Relaxed structures: SnCdSSe

In SnCdSSe, a fraction x of the Se atoms was replaced by Te. Every composition used one cell of 16 atoms with 4 of these sites, and the atoms and the lattice relaxed.

SnCdSSe (Pmmn), relaxed in r2SCAN (VASP):
{"group": "Pmmn", "origin": 2, "cell": {"a": 4.072, "b": 5.786, "c": 8.113}, "sites": [["Cd", "2a", 0.25, 0.25, 0.637], ["S", "2b", 0.25, 0.75, 0.1415], ["Se", "2b", 0.25, 0.75, 0.6135], ["Sn", "2a", 0.25, 0.25, 0.128]]}

SnCdSSe (Pmmn), relaxed in PBEsol (VASP):
{"group": "Pmmn", "origin": 2, "cell": {"a": 4.039, "b": 5.72, "c": 7.991}, "sites": [["Cd", "2a", 0.25, 0.25, 0.6367], ["S", "2b", 0.25, 0.75, 0.1369], ["Se", "2b", 0.25, 0.75, 0.6113], ["Sn", "2a", 0.25, 0.25, 0.1259]]}

Sn4Cd4S4TeSe3 (Fmm2), relaxed in PBEsol (VASP):
{"group": "Fmm2", "cell": {"a": 8.153, "b": 11.486, "c": 16.194}, "sites": [["Cd", "8c", 0, 0.2451, 0.0704], ["Cd", "8d", 0.2418, 0, 0.9279], ["S", "4a", 0, 0, 0.3121], ["S", "4a", 0, 0, 0.8217], ["S", "8b", 0.25, 0.25, 0.1824], ["Se", "4a", 0, 0, 0.0614], ["Se", "8b", 0.25, 0.25, 0.4429], ["Sn", "8c", 0, 0.2492, 0.314], ["Sn", "8d", 0.2436, 0, 0.1901], ["Te", "4a", 0, 0, 0.5493]]}

Sn2Cd2S2TeSe (Pmm2), relaxed in r2SCAN (VASP):
{"group": "Pmm2", "cell": {"a": 4.163, "b": 5.832, "c": 8.341}, "sites": [["Cd", "1a", 0, 0, 0.3416], ["Cd", "1d", 0.5, 0.5, 0.6536], ["S", "1b", 0, 0.5, 0.8659], ["S", "1c", 0.5, 0, 0.1414], ["Se", "1c", 0.5, 0, 0.6254], ["Sn", "1a", 0, 0, 0.8614], ["Sn", "1d", 0.5, 0.5, 0.116], ["Te", "1b", 0, 0.5, 0.3947]]}

Sn2Cd2S2TeSe (Pmm2), relaxed in PBEsol (VASP):
{"group": "Pmm2", "cell": {"a": 4.115, "b": 5.76, "c": 8.176}, "sites": [["Cd", "1a", 0, 0, 0.3497], ["Cd", "1d", 0.5, 0.5, 0.6539], ["S", "1b", 0, 0.5, 0.8694], ["S", "1c", 0.5, 0, 0.1324], ["Se", "1c", 0.5, 0, 0.6183], ["Sn", "1a", 0, 0, 0.8674], ["Sn", "1d", 0.5, 0.5, 0.1144], ["Te", "1b", 0, 0.5, 0.3943]]}

Sn4Cd4S4Te3Se (Fmm2), unstable to distortion according to a learned potential, relaxed in PBEsol (VASP):
{"group": "Fmm2", "cell": {"a": 8.28, "b": 11.566, "c": 16.62}, "sites": [["Cd", "8c", 0, 0.2451, 0.9216], ["Cd", "8d", 0.2495, 0, 0.5803], ["S", "4a", 0, 0, 0.1782], ["S", "4a", 0, 0, 0.6911], ["S", "8b", 0.25, 0.25, 0.3143], ["Se", "4a", 0, 0, 0.9323], ["Sn", "8c", 0, 0.2489, 0.192], ["Sn", "8d", 0.2433, 0, 0.813], ["Te", "4a", 0, 0, 0.4487], ["Te", "8b", 0.25, 0.25, 0.0536]]}

SnCdSTe (Pmmn), relaxed in r2SCAN (VASP):
{"group": "Pmmn", "origin": 2, "cell": {"a": 4.233, "b": 5.883, "c": 8.489}, "sites": [["Cd", "2a", 0.25, 0.25, 0.6663], ["S", "2b", 0.25, 0.75, 0.133], ["Sn", "2a", 0.25, 0.25, 0.1218], ["Te", "2b", 0.25, 0.75, 0.6144]]}

SnCdSTe (Pmmn), relaxed in PBEsol (VASP):
{"group": "Pmmn", "origin": 2, "cell": {"a": 4.171, "b": 5.797, "c": 8.359}, "sites": [["Cd", "2a", 0.25, 0.25, 0.6636], ["S", "2b", 0.25, 0.75, 0.1254], ["Sn", "2a", 0.25, 0.25, 0.1187], ["Te", "2b", 0.25, 0.75, 0.6108]]}
